Computed properties of Ga3Sc2Sb5 (Imm2)

Ga3Sc2Sb5 was built from Ga3Al2N5 (Imm2; itself made from GaN by substitution) by replacing N by Sb, then replacing Al by Sc.

Structure relaxed by PBEsol in the program VASP. Also run on that structure: r2SCAN (VASP). Relaxed separately: the machine-learned potential PET-MAD-S 1.6.

Computing times, on virtual CPUs of a shared server
Method | k-points | One run
PBEsol (VASP) | 5×5×5 | 4.3 min on 2 CPUs
r2SCAN (VASP) | 5×5×5 | 6.5 min on 2 CPUs
PET-MAD-S 1.6 | n/a | under 1 s on 1 CPU
One run is the wall time to compute the 10-atom cell from scratch, at fixed geometry with those k-points, plus any analysis of its bands, orbitals and charges, which differs between methods.

In PBEsol, the conduction edge lies off the points of symmetry and was only roughly located, which at times puts the electron mass 10% or more off. In PBEsol, the valence edge lies off the points of symmetry and was only roughly located, which at times puts the hole mass 10% or more off.

The crystal is orthorhombic (Imm2). Its primitive cell in fractional coordinates:
a, b, c = 4.372, 6.448, 11.742 Å; α, β, γ = 74.06°, 100.73°, 90°
Sb 0.2952 0.4314 0.5904
Sb 0.7048 0.0218 0.4096
Sb 0.0987 0.6788 0.1974
Sb 0.5 0.2478 0
Sb 0.9013 0.8763 0.8026
Sc 0.6036 0.3989 0.2073
Sc 0.3964 0.6062 0.7927
Ga 0.7977 0.1906 0.5953
Ga 0.2023 0.7859 0.4047
Ga 0 0.0123 0

Sc has 4 Sb at 2.82 to 2.86 Å; Ga has 4 Sb at 2.66 to 2.67 Å.

Property | Method and value
Band gap (eV) | PBEsol gives 0.40, r2SCAN gives 0.70
Formation energy (eV/atom) | PBEsol gives −0.153, PET-MAD-S 1.6 gives −0.313
Volume per atom (Å³) | PBEsol gives 31.22, PET-MAD-S 1.6 gives 31.76
Harmonic-mean electron mass (m_e) | PBEsol gives 0.482
Harmonic-mean hole mass (m_e) | PBEsol gives 0.90

In PBEsol the gap is indirect; the valence edge is mainly Sb p and Sc d; the conduction edge is mainly Sc d.

At 0 K, PET-MAD-S 1.6 finds it unstable against strain.